Crystal record: Ru3Co3Rh2 (Pmm2)

This crystal was modelled from Ru3Rh5 (Pmm2) by replacing 60% of the Rh by Co in an ordered pattern.

We optimised the atoms and lattice with plane-wave r2SCAN in VASP, keeping the symmetry. We then ran BEEF-vdW (VASP) on the result. For comparison we relaxed it with PBEsol (VASP) and the machine-learned potential MACE-MPA-0.

Computing times, on virtual CPUs of a shared Intel Xeon server
Method | k-points | One run
r2SCAN (VASP) | 15×9×4 | not given
r2SCAN (GPAW) | 15×9×4 | 22 min on 8 CPUs
PBEsol (VASP) | 15×9×4 | not given
BEEF-vdW (VASP) | 15×9×4 | not given
MACE-MPA-0 | n/a | under 1 s on 1 CPU
One run is the wall time to compute the 8-atom cell from scratch, at fixed geometry with those k-points, plus any analysis of its bands, orbitals and charges, which differs between methods.

r2SCAN tends to overstate a metal's moments. BEEF-vdW is a GGA with nonlocal correlation for dispersion forces, fitted with surface chemistry in mind. The density of states is a broadened average over interpolated bands, and can be 20% or more from the value at the Fermi level itself. The spins were started parallel, and another order may lie lower.

Property | r2SCAN | PBEsol | MACE-MPA-0 | BEEF-vdW
Formation energy (eV/atom) | 0.092 | 0.073 | 0.087 | n/a
Spin moment per atom (μB) | 0.81 | 0.45 | n/a | 0.60
Volume per atom (Å³) | 12.72 | 12.27 | 12.88 | n/a
Bulk modulus (GPa) | n/a | n/a | 251 | n/a
Density of states within 0.4 eV of E_F (states/eV per atom) | 1.05 | 1.27 | n/a | 1.28

It has no band gap in r2SCAN, and the states at the Fermi level are mainly Co d, Ru d and Rh d.

At 0 K, MACE-MPA-0 finds no imaginary vibration in a supercell of 64 atoms. In r2SCAN it is unstable against its elements.

The crystal is orthorhombic, Pmm2 (No. 25), with a = 2.671 Å, b = 4.196 Å, c = 9.077 Å. Its sites are Ru 1a (0, 0, 0.988), 1b (0, 1/2, 0.160), 1c (1/2, 0, 0.247); Rh 1a (0, 0, 0.496), 1b (0, 1/2, 0.672); Co 1c (1/2, 0, 0.748), 1d (1/2, 1/2, 0.413), 1d (1/2, 1/2, 0.911).